Relaxed structures: TiBiO3

In TiBiO3, every Ti atom was replaced by Cr or Mn. Each began in the structure of TiBiO3, and the atoms and the lattice relaxed within its symmetry.

TiBiO3 (Pm-3m), unstable to distortion according to a learned potential, relaxed in r2SCAN:
{"group": "Pm-3m", "cell": {"a": 3.938}, "sites": [["Bi", "1a", 0, 0, 0], ["O", "3c", 0, 0.5, 0.5], ["Ti", "1b", 0.5, 0.5, 0.5]]}

TiBiO3 (Pm-3m), unstable to distortion according to a learned potential, relaxed in r2SCAN+rVV10:
{"group": "Pm-3m", "cell": {"a": 3.928}, "sites": [["Bi", "1a", 0, 0, 0], ["O", "3c", 0, 0.5, 0.5], ["Ti", "1b", 0.5, 0.5, 0.5]]}

CrBiO3 (Pm-3m), spin-polarized, not the ground state, unstable to distortion according to a learned potential, relaxed in PBEsol:
{"group": "Pm-3m", "cell": {"a": 3.837}, "sites": [["Bi", "1a", 0, 0, 0], ["Cr", "1b", 0.5, 0.5, 0.5], ["O", "3c", 0, 0.5, 0.5]]}

CrBiO3 (Pm-3m), spin-polarized, not the ground state, unstable to distortion according to a learned potential, relaxed in r2SCAN+rVV10:
{"group": "Pm-3m", "cell": {"a": 3.848}, "sites": [["Bi", "1a", 0, 0, 0], ["Cr", "1b", 0.5, 0.5, 0.5], ["O", "3c", 0, 0.5, 0.5]]}

MnBiO3 (Pm-3m), spin-polarized, unstable to distortion according to a learned potential, relaxed in r2SCAN:
{"group": "Pm-3m", "cell": {"a": 3.872}, "sites": [["Bi", "1a", 0, 0, 0], ["Mn", "1b", 0.5, 0.5, 0.5], ["O", "3c", 0, 0.5, 0.5]]}

MnBiO3 (Pm-3m), spin-polarized, unstable to distortion according to a learned potential, relaxed in PBEsol:
{"group": "Pm-3m", "cell": {"a": 3.845}, "sites": [["Bi", "1a", 0, 0, 0], ["Mn", "1b", 0.5, 0.5, 0.5], ["O", "3c", 0, 0.5, 0.5]]}

MnBiO3 (Pm-3m), spin-polarized, unstable to distortion according to a learned potential, relaxed in r2SCAN+rVV10:
{"group": "Pm-3m", "cell": {"a": 3.86}, "sites": [["Bi", "1a", 0, 0, 0], ["Mn", "1b", 0.5, 0.5, 0.5], ["O", "3c", 0, 0.5, 0.5]]}

CrBiO3 (Pm-3m), held on the lattice of TiBiO3, spin-polarized, relaxed in r2SCAN:
{"group": "Pm-3m", "cell": {"a": 3.938}, "sites": [["Bi", "1a", 0, 0, 0], ["Cr", "1b", 0.5, 0.5, 0.5], ["O", "3c", 0, 0.5, 0.5]]}

CrBiO3 (Pm-3m), held on the lattice of TiBiO3, spin-polarized, relaxed in PBEsol:
{"group": "Pm-3m", "cell": {"a": 3.92}, "sites": [["Bi", "1a", 0, 0, 0], ["Cr", "1b", 0.5, 0.5, 0.5], ["O", "3c", 0, 0.5, 0.5]]}

CrBiO3 (Pm-3m), held on the lattice of TiBiO3, spin-polarized, relaxed in r2SCAN+rVV10:
{"group": "Pm-3m", "cell": {"a": 3.928}, "sites": [["Bi", "1a", 0, 0, 0], ["Cr", "1b", 0.5, 0.5, 0.5], ["O", "3c", 0, 0.5, 0.5]]}
